Relaxed structures: OsPtO4

Films of OsPtO4 with (010) faces were cut to different thicknesses. Each has the bulk's composition, and bare surfaces. Indices refer to the conventional cell of the ordered crystal (Cmmm). On the tetragonal axes of the simpler crystal in which Os and Pt aren't told apart, (010) is of the type {110}. The in-plane lattice was held at the bulk's, and all atoms relaxed.

The (010) surface of OsPtO4 (Cmmm), 6.4 Å film, relaxed in PBE (VASP):
12
Lattice="3.2466 0 0 0 6.433 0 0 0 18.6221" pbc="T T F"
O 1.623 3.216 5.9
O 0 1.234 7.049
Os 0 3.216 7.046
O 0 5.199 7.049
Pt 1.623 0 7.054
O 1.623 3.216 8.202
O 1.623 0 10.42
Os 0 0 11.576
O 0 1.982 11.573
Pt 1.623 3.216 11.568
O 0 4.451 11.573
O 1.623 0 12.722

The (010) surface of OsPtO4 (Cmmm), 9.7 Å film, relaxed in PBE (VASP):
18
Lattice="3.2466 0 0 0 6.433 0 0 0 21.8437" pbc="T T F"
O 1.623 3.216 6.485
Pt 1.623 0 7.46
O 0 1.259 7.462
O 0 5.174 7.462
Os 0 3.216 7.592
O 1.623 3.216 8.858
O 1.623 0 9.77
Os 0 0 10.922
O 0 1.941 10.922
Pt 1.623 3.216 10.922
O 0 4.492 10.922
O 1.623 0 12.074
O 1.623 3.216 12.986
Os 0 3.216 14.252
Pt 1.623 0 14.384
O 0 1.259 14.382
O 0 5.174 14.382
O 1.623 3.216 15.359

The (010) surface of OsPtO4 (Cmmm), 12.9 Å film, relaxed in PBE (VASP):
24
Lattice="3.2466 0 0 0 6.433 0 0 0 25.0653" pbc="T T F"
O 1.623 3.216 6.416
O 0 1.255 7.449
O 0 5.178 7.449
Pt 1.623 0 7.455
Os 0 3.216 7.518
O 1.623 3.216 8.774
O 1.623 0 9.888
Pt 1.623 3.216 10.812
O 0 1.933 10.862
O 0 4.5 10.862
Os 0 0 11.017
O 1.623 0 12.236
O 1.623 3.216 12.829
Os 0 3.216 14.048
O 0 1.284 14.203
O 0 5.149 14.203
Pt 1.623 0 14.253
O 1.623 3.216 15.177
O 1.623 0 16.292
Os 0 0 17.547
O 0 1.961 17.616
Pt 1.623 3.216 17.61
O 0 4.472 17.616
O 1.623 0 18.649
